Relaxed structures: Cu2NiAsS4

In Cu2NiAsS4, one Ni atom in 4 was replaced by Mg, Co or Cd. All runs used one cell of 32 atoms, in which the atoms and the lattice relaxed.

Cu2NiAsS4 (I-42m), relaxed in PBEsol:
{"group": "I-42m", "cell": {"a": 5.203, "c": 10.301}, "sites": [["As", "2b", 0, 0, 0.5], ["Cu", "4d", 0, 0.5, 0.25], ["Ni", "2a", 0, 0, 0], ["S", "8i", 0.235, 0.235, 0.1258]]}

Mg substituting for Ni in Cu2NiAsS4 (I-42m), 1 in 4, relaxed in PBEsol:
{"group": "I-4m2", "cell": {"a": 7.464, "c": 20.589}, "sites": [["As", "4e", 0, 0, 0.2454], ["As", "4f", 0, 0.5, 0.5053], ["Cu", "16j", 0.2418, 0.2457, 0.6278], ["Mg", "2a", 0, 0, 0], ["Ni", "2b", 0, 0, 0.5], ["Ni", "2c", 0, 0.5, 0.25], ["Ni", "2d", 0, 0.5, 0.75], ["S", "8i", 0, 0.2239, 0.5646], ["S", "8i", 0, 0.2578, 0.3089], ["S", "8i", 0, 0.2663, 0.0689], ["S", "8i", 0, 0.2712, 0.8143]]}

Mg substituting for Ni in Cu2NiAsS4 (I-42m), 1 in 4, relaxed in r2SCAN:
{"group": "I-4m2", "cell": {"a": 7.52, "c": 20.73}, "sites": [["As", "4e", 0, 0, 0.2455], ["As", "4f", 0, 0.5, 0.5047], ["Cu", "16j", 0.2405, 0.2454, 0.628], ["Mg", "2a", 0, 0, 0], ["Ni", "2b", 0, 0, 0.5], ["Ni", "2c", 0, 0.5, 0.25], ["Ni", "2d", 0, 0.5, 0.75], ["S", "8i", 0, 0.2251, 0.5641], ["S", "8i", 0, 0.2547, 0.3079], ["S", "8i", 0, 0.267, 0.0679], ["S", "8i", 0, 0.2684, 0.8137]]}

Co substituting for Ni in Cu2NiAsS4 (I-42m), 1 in 4, spin-polarized, relaxed in PBEsol:
{"group": "I-4m2", "cell": {"a": 7.373, "c": 20.559}, "sites": [["As", "4e", 0, 0, 0.251], ["As", "4f", 0, 0.5, 0.0001], ["Co", "2a", 0, 0, 0], ["Cu", "16j", 0.2493, 0.25, 0.8749], ["Ni", "2b", 0, 0, 0.5], ["Ni", "2c", 0, 0.5, 0.25], ["Ni", "2d", 0, 0.5, 0.75], ["S", "8i", 0, 0.2286, 0.0629], ["S", "8i", 0, 0.2362, 0.5629], ["S", "8i", 0, 0.2637, 0.8122], ["S", "8i", 0, 0.2668, 0.3136]]}

Co substituting for Ni in Cu2NiAsS4 (I-42m), 1 in 4, spin-polarized, relaxed in r2SCAN (doubtful):
{"group": "I-4m2", "cell": {"a": 7.526, "c": 20.476}, "sites": [["As", "4e", 0, 0, 0.2497], ["As", "4f", 0, 0.5, 0.5019], ["Co", "2a", 0, 0, 0], ["Cu", "16j", 0.2475, 0.2499, 0.6261], ["Ni", "2b", 0, 0, 0.5], ["Ni", "2c", 0, 0.5, 0.25], ["Ni", "2d", 0, 0.5, 0.75], ["S", "8i", 0, 0.2403, 0.5628], ["S", "8i", 0, 0.2433, 0.0649], ["S", "8i", 0, 0.2565, 0.3114], ["S", "8i", 0, 0.2576, 0.8114]]}

Cd substituting for Ni in Cu2NiAsS4 (I-42m), 1 in 4, relaxed in PBEsol:
{"group": "I-4m2", "cell": {"a": 7.479, "c": 20.632}, "sites": [["As", "4e", 0, 0, 0.2442], ["As", "4f", 0, 0.5, 0.5045], ["Cd", "2a", 0, 0, 0], ["Cu", "16j", 0.2394, 0.2444, 0.6285], ["Ni", "2b", 0, 0, 0.5], ["Ni", "2c", 0, 0.5, 0.25], ["Ni", "2d", 0, 0.5, 0.75], ["S", "8i", 0, 0.2233, 0.5644], ["S", "8i", 0, 0.2561, 0.308], ["S", "8i", 0, 0.2708, 0.0711], ["S", "8i", 0, 0.2726, 0.8146]]}

Cd substituting for Ni in Cu2NiAsS4 (I-42m), 1 in 4, relaxed in r2SCAN:
{"group": "I-4m2", "cell": {"a": 7.55, "c": 20.734}, "sites": [["As", "4e", 0, 0, 0.2435], ["As", "4f", 0, 0.5, 0.5036], ["Cd", "2a", 0, 0, 0], ["Cu", "16j", 0.2373, 0.2438, 0.6289], ["Ni", "2b", 0, 0, 0.5], ["Ni", "2c", 0, 0.5, 0.25], ["Ni", "2d", 0, 0.5, 0.75], ["S", "8i", 0, 0.2237, 0.5639], ["S", "8i", 0, 0.2519, 0.3066], ["S", "8i", 0, 0.2711, 0.8143], ["S", "8i", 0, 0.2729, 0.0706]]}
